Relaxed structures: Sn2GeSeTe2

One point defect at a time was put into Sn2GeSeTe2: Sn-on-Se antisite; Sn vacancy (next to 6 Te). The perfect cell has 24 atoms. Its lattice was held, and the atoms relaxed.

A neutral Sn-on-Se antisite in Sn2GeSeTe2 (P3m1), 24-atom cell, relaxed in PBEsol (VASP):
{"group": "P3m1", "cell": {"a": 8.54, "c": 10.581}, "sites": [["Ge", "1b", "1/3", "2/3", 0.4928], ["Ge", "3d", 0.3229, 0.1614, 0.491], ["Se", "3d", 0.0038, 0.5019, 0.3397], ["Sn", "1a", 0, 0, 0.3438], ["Sn", "1a", 0, 0, 0.8361], ["Sn", "1c", "2/3", "1/3", 0.1961], ["Sn", "3d", 0.1688, 0.3376, 0.1933], ["Sn", "3d", 0.5021, 0.0042, 0.8291], ["Te", "1b", "1/3", "2/3", 0.9974], ["Te", "1c", "2/3", "1/3", 0.646], ["Te", "3d", 0.1666, 0.3332, 0.6409], ["Te", "3d", 0.3362, 0.1681, 0.0019]]}

A neutral Sn-on-Se antisite in Sn2GeSeTe2 (P3m1), 24-atom cell, relaxed in LDA (CP2K):
{"group": "P3m1", "cell": {"a": 8.479, "c": 10.585}, "sites": [["Ge", "1b", "1/3", "2/3", 0.495], ["Ge", "3d", 0.321, 0.1605, 0.495], ["Se", "3d", 0.0046, 0.5023, 0.3342], ["Sn", "1a", 0, 0, 0.3405], ["Sn", "1a", 0, 0, 0.8405], ["Sn", "1c", "2/3", "1/3", 0.1988], ["Sn", "3d", 0.1682, 0.3365, 0.1967], ["Sn", "3d", 0.5018, 0.0037, 0.8323], ["Te", "1b", "1/3", "2/3", 0.9943], ["Te", "1c", "2/3", "1/3", 0.6435], ["Te", "3d", 0.167, 0.3341, 0.6393], ["Te", "3d", 0.3362, 0.1681, 0.9983]]}

A neutral Sn vacancy (next to 6 Te) in Sn2GeSeTe2 (P3m1), 24-atom cell, relaxed in PBEsol (VASP):
{"group": "P3m1", "cell": {"a": 8.54, "c": 10.581}, "sites": [["Ge", "1b", "1/3", "2/3", 0.4994], ["Ge", "3d", 0.3295, 0.1648, 0.4974], ["Se", "1a", 0, 0, 0.3394], ["Se", "3d", 0.5002, 0.0005, 0.3344], ["Sn", "1c", "2/3", "1/3", 0.1678], ["Sn", "3d", 0.1677, 0.3355, 0.1981], ["Sn", "3d", 0.5033, 0.0066, 0.8391], ["Te", "1b", "1/3", "2/3", 0.9985], ["Te", "1c", "2/3", "1/3", 0.6374], ["Te", "3d", 0.1648, 0.3296, 0.6413], ["Te", "3d", 0.3204, 0.1602, 0.9974]]}

A neutral Sn vacancy (next to 6 Te) in Sn2GeSeTe2 (P3m1), 24-atom cell, relaxed in LDA (CP2K):
{"group": "P3m1", "cell": {"a": 8.479, "c": 10.585}, "sites": [["Ge", "1b", "1/3", "2/3", 0.4985], ["Ge", "3d", 0.3303, 0.1651, 0.4994], ["Se", "1a", 0, 0, 0.3371], ["Se", "3d", 0.5, 0.0001, 0.3316], ["Sn", "1c", "2/3", "1/3", 0.1659], ["Sn", "3d", 0.1677, 0.3354, 0.2007], ["Sn", "3d", 0.5031, 0.0063, 0.8426], ["Te", "1b", "1/3", "2/3", 0.9969], ["Te", "1c", "2/3", "1/3", 0.6367], ["Te", "3d", 0.1652, 0.3303, 0.6401], ["Te", "3d", 0.3211, 0.1606, 0.9959]]}
